Crystal record: TaMoAs2Cl2 (P-6m2)

TaMoAs2Cl2 was derived from TaMoP2Cl2 (P-6m2; itself made from MoS2 by substitution) by replacing P by As.

How was it computed?
We optimised the atoms and lattice with plane-wave PBE+D3(BJ) in VASP, keeping the symmetry.

Computing times, on virtual CPUs of a shared server
Method | k-points | One run
PBE+D3(BJ) (VASP) | 14×14×3 | 2.4 min on 1 CPU
r2SCAN+rVV10 (VASP) | 14×14×3 | 13 min on 1 CPU
One run is the wall time to compute the 6-atom cell from scratch, at fixed geometry with those k-points, plus any analysis of its bands, orbitals and charges, which differs between methods.

The density of states is a broadened average over interpolated bands, and can be 20% or more from the value at the Fermi level itself.

Where are the atoms?
The crystal is hexagonal (P-6m2). Its primitive cell in extended XYZ format, in Å:
6
Lattice="3.0853 0 0 -1.5427 2.672 0 0 0 13.4383" pbc="T T T"
As 1.543 0.891 4.831
As 1.543 0.891 8.608
Cl 0 1.781 1.8
Cl 0 1.781 11.639
Mo 0 1.781 6.719
Ta 1.543 0.891 0

What does the calculation predict?
Property | PBE+D3(BJ)
Formation energy (eV/atom) | −0.428
Volume per atom (Å³) | 18.46
Density of states at E_F (states/eV per atom) | 0.62

It has no band gap in PBE+D3(BJ), and the states at the Fermi level are mainly Mo d and Ta d.